Computed properties of CdBe2S2Se (R3m)

This crystal was derived from CdZn2S2Se (R3m; itself made from ZnS by substitution) by replacing Zn by Be.

We optimised the atoms and lattice with plane-wave PBEsol in VASP, keeping the symmetry. We then ran the hybrid HSE06 (VASP) on the result. For comparison we relaxed it with the machine-learned potential PET-OMAD-S.

Computing times, on virtual CPUs of a shared Intel Xeon server
Method | k-points | One run
PBEsol (VASP) | 8×8×8 | 53 s on 1 CPU
r2SCAN (VASP) | 8×8×8 | 4.6 min on 1 CPU
r2SCAN-L (VASP) | 8×8×8 | 2.4 min on 1 CPU
HSE06 (VASP) | 4×4×4 | 85 s on 8 CPUs
CAM-B3LYP (VASP) | 4×4×4 | 94 s on 8 CPUs
PET-OMAD-S | n/a | under 1 s on 1 CPU
One run is the wall time to compute the 6-atom cell from scratch, at fixed geometry with those k-points, plus any analysis of its bands, orbitals and charges, which differs between methods.

The formation energy's elemental references include the S8 molecule.

data_CdBe2S2Se
_symmetry_space_group_name_H-M 'R3m'
_symmetry_Int_Tables_number 160
_cell_length_a 3.654
_cell_length_b 3.654
_cell_length_c 28.31
_cell_angle_alpha 90
_cell_angle_beta 90
_cell_angle_gamma 120
loop_
_atom_site_label
_atom_site_fract_x
_atom_site_fract_y
_atom_site_fract_z
S1 0 0 0.4602
S2 0 0 0.6977
Be1 0 0 0.0088
Be2 0 0 0.7712
Se1 0 0 0.9313
Cd1 0 0 0.5475

Cd has 1 S at 2.47 and 3 Se at 2.55 Å.

Band gap (eV): PBEsol gives 1.03, HSE06 gives 2.04
Formation energy (eV/atom): PBEsol gives −0.711, PET-OMAD-S gives −0.729
Volume per atom (Å³): PBEsol gives 18.18, PET-OMAD-S gives 18.16
Bulk modulus (GPa): PBEsol gives 72, PET-OMAD-S gives 69
Harmonic-mean electron mass (m_e): PBEsol gives 0.228
Harmonic-mean hole mass (m_e): PBEsol gives 0.43

In PBEsol the gap is direct; the valence edge is mainly Se p. CAM-B3LYP typically makes a semiconductor's gap 2.5 eV too wide. The hybrid CAM-B3LYP in the program VASP disagrees on the band gap, giving 4.94 eV.

At 0 K, PBEsol finds no imaginary vibration at the zone centre, though PET-OMAD-S finds a vibration that is very soft or unstable.